Orthorhombic Ti2Si3C5 from first principles

The starting structure is that of SiC (F-43m), with 2/5 of the Si replaced by Ti in one ordered arrangement.

PBEsol: plane-wave DFT (VASP), gave the structure
HSE06: hybrid DFT (our DFT code), at the PBEsol geometry
rVV10+SOC: plane-wave DFT (our DFT code), at the PBEsol geometry

Computing times, on virtual CPUs of a shared AMD EPYC server
Method | k-points | One run
PBEsol (VASP) | 9×9×9 | not given
rVV10+SOC (our DFT code) | 9×9×9 | 2.4 min on 1 CPU
r2SCAN (our DFT code) | 9×9×9 | 64 s on 1 CPU
MVS (VASP) | 9×9×9 | not given
HSE06 (our DFT code) | 9×9×9 | 2 min on 8 CPUs
M06-SX (VASP) | 5×5×5 | not given
One run is the wall time to compute the 10-atom cell from scratch, at fixed geometry with those k-points, plus any analysis of its bands, orbitals and charges, which differs between methods.

The formation energy's elemental references include diamond-cubic C. For the thermal conductivity, force constants were fitted to randomly displaced supercells, with k-meshes of their own, for the phonons' Boltzmann equation with three-phonon, four-phonon and isotope scattering. The crystal is perfect, ordered and at its 0 K volume, and conduction and scattering by electrons are left out. With PBEsol, half of about 90 measured crystals came within a fifth and nine in ten within a factor of 1.7, not counting the softest and most anharmonic, for which no value is given.

Property | Method and value
Band gap (eV) | PBEsol gives 0.90, HSE06 gives 1.60, rVV10+SOC gives 0.99
Formation energy (eV/atom) | PBEsol gives −0.131
Volume per atom (Å³) | PBEsol gives 11.31
Mean lattice thermal conductivity at 300 K (W/(m K)) | PBEsol gives 68.4

In PBEsol the gap is indirect; the valence edge is mainly C p; the conduction edge is mainly Ti d. r2SCAN in our DFT code disagrees on the formation energy, giving −0.269 eV/atom.

At 0 K, PBEsol finds no imaginary vibration at the zone centre.

The crystal is orthorhombic (Imm2). Its primitive cell in POSCAR format:
Ti2Si3C5
1.0
-3.1446 0 0
0 0 -4.412
1.5723 -8.1529 -2.206
C Si Ti
5 3 2
Direct
0 0.9934 0
0.5922 0.3983 0.1843
0.192 0.8283 0.384
0.808 0.2123 0.616
0.4078 0.5826 0.8157
0.5 0.75 0
0.0939 0.1573 0.1879
0.9061 0.3452 0.8121
0.6982 0.5432 0.3963
0.3018 0.9395 0.6037